Relaxed structures: Ti2RhPtCu2Al2

In Ti2RhPtCu2Al2, one Pt atom in 4 was replaced by Ga or Ag. All runs used one cell of 32 atoms, in which the atoms and the lattice relaxed.

Ti2RhPtCu2Al2 (P-4m2), relaxed in HSEsol:
{"group": "P-4m2", "cell": {"a": 4.261, "c": 6.05}, "sites": [["Al", "2g", 0, 0.5, 0.7535], ["Cu", "1b", 0.5, 0.5, 0], ["Cu", "1d", 0, 0, 0.5], ["Pt", "1c", 0.5, 0.5, 0.5], ["Rh", "1a", 0, 0, 0], ["Ti", "2g", 0, 0.5, 0.2455]]}

Ga substituting for Pt in Ti2RhPtCu2Al2 (P-4m2), 1 in 4, relaxed in r2SCAN:
{"group": "I-4m2", "cell": {"a": 8.595, "c": 12.19}, "sites": [["Al", "8i", 0, 0.2464, 0.1216], ["Al", "8i", 0, 0.2507, 0.6239], ["Cu", "2a", 0, 0, 0], ["Cu", "2b", 0, 0, 0.5], ["Cu", "4f", 0, 0.5, 0.0023], ["Cu", "8h", 0.2477, 0.2523, 0.25], ["Ga", "2c", 0, 0.5, 0.25], ["Pt", "2d", 0, 0.5, 0.75], ["Pt", "4e", 0, 0, 0.2501], ["Rh", "8g", 0.2497, 0.2497, 0], ["Ti", "8i", 0, 0.2482, 0.3781], ["Ti", "8i", 0, 0.2518, 0.8761]]}

Ga substituting for Pt in Ti2RhPtCu2Al2 (P-4m2), 1 in 4, relaxed in PBEsol:
{"group": "I-4m2", "cell": {"a": 8.557, "c": 12.148}, "sites": [["Al", "8i", 0, 0.2463, 0.1215], ["Al", "8i", 0, 0.2506, 0.6237], ["Cu", "2a", 0, 0, 0], ["Cu", "2b", 0, 0, 0.5], ["Cu", "4f", 0, 0.5, 0.0019], ["Cu", "8h", 0.2482, 0.2518, 0.25], ["Ga", "2c", 0, 0.5, 0.25], ["Pt", "2d", 0, 0.5, 0.75], ["Pt", "4e", 0, 0, 0.25], ["Rh", "8g", 0.2496, 0.2496, 0], ["Ti", "8i", 0, 0.2486, 0.3779], ["Ti", "8i", 0, 0.2517, 0.8761]]}

Ga substituting for Pt in Ti2RhPtCu2Al2 (P-4m2), 1 in 4, relaxed in r2SCAN+SOC:
{"group": "I-4m2", "cell": {"a": 8.594, "c": 12.183}, "sites": [["Al", "8i", 0, 0.2463, 0.1216], ["Al", "8i", 0, 0.2508, 0.624], ["Cu", "2a", 0, 0, 0], ["Cu", "2b", 0, 0, 0.5], ["Cu", "4f", 0, 0.5, 0.0024], ["Cu", "8h", 0.2475, 0.2525, 0.25], ["Ga", "2c", 0, 0.5, 0.25], ["Pt", "2d", 0, 0.5, 0.75], ["Pt", "4e", 0, 0, 0.2502], ["Rh", "8g", 0.2498, 0.2498, 0], ["Ti", "8i", 0, 0.248, 0.378], ["Ti", "8i", 0, 0.2518, 0.8759]]}

Ga substituting for Pt in Ti2RhPtCu2Al2 (P-4m2), 1 in 4, relaxed in HSE06:
{"group": "I-4m2", "cell": {"a": 8.598, "c": 12.197}, "sites": [["Al", "8i", 0, 0.2456, 0.121], ["Al", "8i", 0, 0.2513, 0.624], ["Cu", "2a", 0, 0, 0], ["Cu", "2b", 0, 0, 0.5], ["Cu", "4f", 0, 0.5, 0.0022], ["Cu", "8h", 0.2478, 0.2522, 0.25], ["Ga", "2c", 0, 0.5, 0.25], ["Pt", "2d", 0, 0.5, 0.75], ["Pt", "4e", 0, 0, 0.2508], ["Rh", "8g", 0.2498, 0.2498, 0.5], ["Ti", "8i", 0, 0.2467, 0.3791], ["Ti", "8i", 0, 0.2521, 0.8761]]}

Ga substituting for Pt in Ti2RhPtCu2Al2 (P-4m2), 1 in 4, relaxed in HSEsol:
{"group": "I-4m2", "cell": {"a": 8.53, "c": 12.102}, "sites": [["Al", "8i", 0, 0.246, 0.1212], ["Al", "8i", 0, 0.2511, 0.6239], ["Cu", "2a", 0, 0, 0], ["Cu", "2b", 0, 0, 0.5], ["Cu", "4f", 0, 0.5, 0.0018], ["Cu", "8h", 0.2483, 0.2517, 0.25], ["Ga", "2c", 0, 0.5, 0.25], ["Pt", "2d", 0, 0.5, 0.75], ["Pt", "4e", 0, 0, 0.2507], ["Rh", "8g", 0.2499, 0.2499, 0.5], ["Ti", "8i", 0, 0.2472, 0.3789], ["Ti", "8i", 0, 0.2519, 0.8762]]}

Ag substituting for Pt in Ti2RhPtCu2Al2 (P-4m2), 1 in 4, relaxed in r2SCAN:
{"group": "I-4m2", "cell": {"a": 8.601, "c": 12.221}, "sites": [["Ag", "2c", 0, 0.5, 0.25], ["Al", "8i", 0, 0.2473, 0.1222], ["Al", "8i", 0, 0.2512, 0.624], ["Cu", "2a", 0, 0, 0], ["Cu", "2b", 0, 0, 0.5], ["Cu", "4f", 0, 0.5, 0.0031], ["Cu", "8h", 0.2473, 0.2527, 0.25], ["Pt", "2d", 0, 0.5, 0.75], ["Pt", "4e", 0, 0, 0.2509], ["Rh", "8g", 0.2491, 0.2491, 0.5], ["Ti", "8i", 0, 0.2461, 0.3791], ["Ti", "8i", 0, 0.2509, 0.8767]]}

Ag substituting for Pt in Ti2RhPtCu2Al2 (P-4m2), 1 in 4, relaxed in PBEsol:
{"group": "I-4m2", "cell": {"a": 8.562, "c": 12.178}, "sites": [["Ag", "2c", 0, 0.5, 0.25], ["Al", "8i", 0, 0.2476, 0.1222], ["Al", "8i", 0, 0.2511, 0.6239], ["Cu", "2a", 0, 0, 0], ["Cu", "2b", 0, 0, 0.5], ["Cu", "4f", 0, 0.5, 0.0027], ["Cu", "8h", 0.2477, 0.2523, 0.25], ["Pt", "2d", 0, 0.5, 0.75], ["Pt", "4e", 0, 0, 0.2507], ["Rh", "8g", 0.2493, 0.2493, 0.5], ["Ti", "8i", 0, 0.2462, 0.379], ["Ti", "8i", 0, 0.2508, 0.8768]]}

Ag substituting for Pt in Ti2RhPtCu2Al2 (P-4m2), 1 in 4, relaxed in r2SCAN+SOC:
{"group": "I-4m2", "cell": {"a": 8.601, "c": 12.213}, "sites": [["Ag", "2c", 0, 0.5, 0.25], ["Al", "8i", 0, 0.2472, 0.1222], ["Al", "8i", 0, 0.2512, 0.6241], ["Cu", "2a", 0, 0, 0], ["Cu", "2b", 0, 0, 0.5], ["Cu", "4f", 0, 0.5, 0.0031], ["Cu", "8h", 0.2471, 0.2529, 0.25], ["Pt", "2d", 0, 0.5, 0.75], ["Pt", "4e", 0, 0, 0.251], ["Rh", "8g", 0.249, 0.249, 0.5], ["Ti", "8i", 0, 0.246, 0.379], ["Ti", "8i", 0, 0.2508, 0.8765]]}

Ag substituting for Pt in Ti2RhPtCu2Al2 (P-4m2), 1 in 4, relaxed in HSE06:
{"group": "I-4m2", "cell": {"a": 8.607, "c": 12.222}, "sites": [["Ag", "2c", 0, 0.5, 0.25], ["Al", "8i", 0, 0.2469, 0.1217], ["Al", "8i", 0, 0.2514, 0.6238], ["Cu", "2a", 0, 0, 0], ["Cu", "2b", 0, 0, 0.5], ["Cu", "4f", 0, 0.5, 0.0029], ["Cu", "8h", 0.2476, 0.2524, 0.25], ["Pt", "2d", 0, 0.5, 0.75], ["Pt", "4e", 0, 0, 0.2512], ["Rh", "8g", 0.2489, 0.2489, 0.5], ["Ti", "8i", 0, 0.2454, 0.3797], ["Ti", "8i", 0, 0.2508, 0.877]]}

Ag substituting for Pt in Ti2RhPtCu2Al2 (P-4m2), 1 in 4, relaxed in HSEsol:
{"group": "I-4m2", "cell": {"a": 8.541, "c": 12.118}, "sites": [["Ag", "2c", 0, 0.5, 0.25], ["Al", "8i", 0, 0.2473, 0.1219], ["Al", "8i", 0, 0.2513, 0.6238], ["Cu", "2a", 0, 0, 0], ["Cu", "2b", 0, 0, 0.5], ["Cu", "4f", 0, 0.5, 0.0026], ["Cu", "8h", 0.2478, 0.2522, 0.25], ["Pt", "2d", 0, 0.5, 0.75], ["Pt", "4e", 0, 0, 0.2511], ["Rh", "8g", 0.249, 0.249, 0.5], ["Ti", "8i", 0, 0.2458, 0.3795], ["Ti", "8i", 0, 0.2507, 0.877]]}
